TiFeCo3Au (R3m)

TiFeCo3Au was derived from TiCo4Au (F-43m) by replacing 25% of the Co by Fe in an ordered pattern.

How was it computed?
Structure relaxed by r2SCAN in our DFT code. Relaxed separately: the machine-learned potential MACE-MPA-0.

Computing times, on virtual CPUs of a shared AMD EPYC server
Method | k-points | One run
r2SCAN (our DFT code) | 9×9×9 | 2.4 min on 1 CPU
TM (VASP) | 9×9×9 | not given
r2SCAN+rVV10 (our DFT code) | 9×9×9 | 1.8 min on 1 CPU
MACE-MPA-0 | n/a | under 1 s on 1 CPU
PBEsol+DMFT (w2dynamics) | 10×10×10 | not given
One run is the wall time to compute the 6-atom cell from scratch, at fixed geometry with those k-points, plus any analysis of its bands, orbitals and charges, which differs between methods. DMFT's k-points and times are for primitive cells, which can have fewer atoms, and one run covers its bands and all the iterations of its loop.

r2SCAN tends to overstate a metal's moments. The spins were started parallel, and another order may lie lower.

Where are the atoms?
Trigonal, R3m (No. 160, hexagonal axes), with a = 4.783 Å, c = 11.702 Å
Ti 3a (0, 0, 0.9967)
Fe 3a (0, 0, 0.3757)
Co 9b (0.1656, 0.3311, 0.2092)
Au 3a (0, 0, 0.7499)

What is known of its stability?
At 0 K, r2SCAN finds no imaginary vibration at the zone centre. Its r2SCAN energy of mixing from TiCo4Au and TiFe4Au in the F-43m structure is −38 meV/atom.

What does the calculation predict?
Property | Method and value
Formation energy (eV/atom) | MACE-MPA-0 gives −0.167
Volume per atom (Å³) | MACE-MPA-0 gives 12.89
Bulk modulus (GPa) | MACE-MPA-0 gives 193

Dynamical mean-field theory (PBEsol+DMFT in w2dynamics; U = 7.3 eV and J = 0.88 eV on Co d; U = 6.6 eV and J = 0.82 eV on Fe d; U = 3.7 eV and J = 0.57 eV on Ti d) describes the paramagnet at 600 K. Such results depend on U and J. The paramagnet is a bad metal, in which d electrons of Fe scatter too strongly to form quasiparticles, so it has no mass enhancement. It has unscreened d moments of up to 2.0 μB.